Relaxed structures: GeSn3O8

In GeSn3O8, every Sn atom was replaced by Ti or Hf. Each began in the structure of GeSn3O8, and the atoms and the lattice relaxed within its symmetry.

GeSn3O8 (Pmmm), relaxed in PBE (GPAW):
{"group": "Pmmm", "cell": {"a": 3.157, "b": 6.674, "c": 6.739}, "sites": [["Ge", "1g", 0, 0.5, 0.5], ["O", "2m", 0, 0.3058, 0], ["O", "2n", 0, 0.2055, 0.5], ["O", "2s", 0.5, 0, 0.1951], ["O", "2t", 0.5, 0.5, 0.318], ["Sn", "1a", 0, 0, 0], ["Sn", "1d", 0.5, 0, 0.5], ["Sn", "1f", 0.5, 0.5, 0]]}

GeTi3O8 (Pmmm), relaxed in PBE (GPAW):
{"group": "Pmmm", "cell": {"a": 2.946, "b": 6.526, "c": 6.545}, "sites": [["Ge", "1g", 0, 0.5, 0.5], ["O", "2m", 0, 0.3054, 0], ["O", "2n", 0, 0.1986, 0.5], ["O", "2s", 0.5, 0, 0.1952], ["O", "2t", 0.5, 0.5, 0.3096], ["Ti", "1a", 0, 0, 0], ["Ti", "1d", 0.5, 0, 0.5], ["Ti", "1f", 0.5, 0.5, 0]]}

GeHf3O8 (Pmmm), relaxed in PBE (GPAW) (doubtful):
{"group": "Pmmm", "cell": {"a": 3.169, "b": 6.761, "c": 6.834}, "sites": [["Ge", "1g", 0, 0.5, 0.5], ["Hf", "1a", 0, 0, 0], ["Hf", "1d", 0.5, 0, 0.5], ["Hf", "1f", 0.5, 0.5, 0], ["O", "2m", 0, 0.3053, 0], ["O", "2n", 0, 0.2074, 0.5], ["O", "2s", 0.5, 0, 0.1963], ["O", "2t", 0.5, 0.5, 0.3165]]}

GeTi3O8 (Pmmm), held on the lattice of GeSn3O8, relaxed in PBE (GPAW):
{"group": "Pmmm", "cell": {"a": 3.157, "b": 6.674, "c": 6.739}, "sites": [["Ge", "1g", 0, 0.5, 0.5], ["O", "2m", 0, 0.3096, 0], ["O", "2n", 0, 0.1932, 0.5], ["O", "2s", 0.5, 0, 0.1908], ["O", "2t", 0.5, 0.5, 0.3118], ["Ti", "1a", 0, 0, 0], ["Ti", "1d", 0.5, 0, 0.5], ["Ti", "1f", 0.5, 0.5, 0]]}
